Relaxed structures: Rh5Co

A uniaxial stress strained Rh5Co along [001]. Positive strain is tensile. The atoms and the rest of the lattice relaxed, so that the only stress is the imposed one.

Rh5Co (P4/mmm), -1% uniaxial strain along [001], spin-polarized, relaxed in PBEsol:
{"group": "P4/mmm", "cell": {"a": 2.668, "c": 10.952}, "sites": [["Co", "1a", 0, 0, 0], ["Rh", "1d", 0.5, 0.5, 0.5], ["Rh", "2g", 0, 0, 0.3285], ["Rh", "2h", 0.5, 0.5, 0.156]]}

Rh5Co (P4/mmm), -2% uniaxial strain along [001], spin-polarized, relaxed in PBEsol:
{"group": "P4/mmm", "cell": {"a": 2.678, "c": 10.841}, "sites": [["Co", "1a", 0, 0, 0], ["Rh", "1d", 0.5, 0.5, 0.5], ["Rh", "2g", 0, 0, 0.3284], ["Rh", "2h", 0.5, 0.5, 0.1556]]}

Rh5Co (P4/mmm), -3% uniaxial strain along [001], spin-polarized, relaxed in PBEsol:
{"group": "P4/mmm", "cell": {"a": 2.688, "c": 10.731}, "sites": [["Co", "1a", 0, 0, 0], ["Rh", "1d", 0.5, 0.5, 0.5], ["Rh", "2g", 0, 0, 0.3282], ["Rh", "2h", 0.5, 0.5, 0.1552]]}

Rh5Co (P4/mmm), -3% uniaxial strain along [001], other dimensions held, spin-polarized, relaxed in PBEsol:
{"group": "P4/mmm", "cell": {"a": 2.66, "c": 10.731}, "sites": [["Co", "1a", 0, 0, 0], ["Rh", "1d", 0.5, 0.5, 0.5], ["Rh", "2g", 0, 0, 0.3281], ["Rh", "2h", 0.5, 0.5, 0.1551]]}
